Relaxed structures: BaSrZrS4

In BaSrZrS4, every Zr atom was replaced by Ti or Sn. Each began in the structure of BaSrZrS4, and the atoms and the lattice relaxed within its symmetry.

BaSrZrS4 (I4mm), unstable to distortion according to a learned potential, relaxed in PBEsol (VASP):
{"group": "I4mm", "cell": {"a": 4.908, "c": 15.262}, "sites": [["Ba", "2a", 0, 0, 0.9992], ["S", "2a", 0, 0, 0.1931], ["S", "2a", 0, 0, 0.527], ["S", "4b", 0, 0.5, 0.356], ["Sr", "2a", 0, 0, 0.7181], ["Zr", "2a", 0, 0, 0.3587]]}

BaSrZrS4 (I4mm), unstable to distortion according to a learned potential, relaxed in r2SCAN (VASP):
{"group": "I4mm", "cell": {"a": 4.957, "c": 15.483}, "sites": [["Ba", "2a", 0, 0, 0.0003], ["S", "2a", 0, 0, 0.194], ["S", "2a", 0, 0, 0.5263], ["S", "4b", 0, 0.5, 0.3558], ["Sr", "2a", 0, 0, 0.7175], ["Zr", "2a", 0, 0, 0.3584]]}

BaSrTiS4 (I4mm), relaxed in PBEsol (VASP):
{"group": "I4mm", "cell": {"a": 4.662, "c": 15.263}, "sites": [["Ba", "2a", 0, 0, 0.0012], ["S", "2a", 0, 0, 0.1977], ["S", "2a", 0, 0, 0.5221], ["S", "4b", 0, 0.5, 0.3562], ["Sr", "2a", 0, 0, 0.7163], ["Ti", "2a", 0, 0, 0.3582]]}

BaSrTiS4 (I4mm), relaxed in r2SCAN (VASP):
{"group": "I4mm", "cell": {"a": 4.73, "c": 15.432}, "sites": [["Ba", "2a", 0, 0, 0.0013], ["S", "2a", 0, 0, 0.1985], ["S", "2a", 0, 0, 0.5217], ["S", "4b", 0, 0.5, 0.3559], ["Sr", "2a", 0, 0, 0.717], ["Ti", "2a", 0, 0, 0.3576]]}

BaSrSnS4 (I4mm), unstable to distortion according to a learned potential, relaxed in PBEsol (VASP):
{"group": "I4mm", "cell": {"a": 4.935, "c": 15.107}, "sites": [["Ba", "2a", 0, 0, 0.9987], ["S", "2a", 0, 0, 0.1968], ["S", "2a", 0, 0, 0.5307], ["S", "4b", 0, 0.5, 0.3465], ["Sn", "2a", 0, 0, 0.3671], ["Sr", "2a", 0, 0, 0.7217]]}

BaSrSnS4 (I4mm), unstable to distortion according to a learned potential, relaxed in r2SCAN (VASP):
{"group": "I4mm", "cell": {"a": 4.984, "c": 15.248}, "sites": [["Ba", "2a", 0, 0, 0.9987], ["S", "2a", 0, 0, 0.1971], ["S", "2a", 0, 0, 0.5279], ["S", "4b", 0, 0.5, 0.3492], ["Sn", "2a", 0, 0, 0.3643], ["Sr", "2a", 0, 0, 0.7216]]}

BaSrTiS4 (I4mm), held on the lattice of BaSrZrS4, relaxed in HSE06 (VASP):
{"group": "I4mm", "cell": {"a": 4.947, "c": 15.413}, "sites": [["Ba", "2a", 0, 0, 0.9981], ["S", "2a", 0, 0, 0.2015], ["S", "2a", 0, 0, 0.5178], ["S", "4b", 0, 0.5, 0.3556], ["Sr", "2a", 0, 0, 0.7216], ["Ti", "2a", 0, 0, 0.3578]]}

BaSrTiS4 (I4mm), held on the lattice of BaSrZrS4, relaxed in PBEsol (VASP):
{"group": "I4mm", "cell": {"a": 4.908, "c": 15.262}, "sites": [["Ba", "2a", 0, 0, 0.9978], ["S", "2a", 0, 0, 0.1995], ["S", "2a", 0, 0, 0.52], ["S", "4b", 0, 0.5, 0.356], ["Sr", "2a", 0, 0, 0.7206], ["Ti", "2a", 0, 0, 0.3581]]}

BaSrTiS4 (I4mm), held on the lattice of BaSrZrS4, relaxed in r2SCAN (VASP):
{"group": "I4mm", "cell": {"a": 4.957, "c": 15.483}, "sites": [["Ba", "2a", 0, 0, 0.9986], ["S", "2a", 0, 0, 0.2005], ["S", "2a", 0, 0, 0.5192], ["S", "4b", 0, 0.5, 0.3556], ["Sr", "2a", 0, 0, 0.7208], ["Ti", "2a", 0, 0, 0.3577]]}
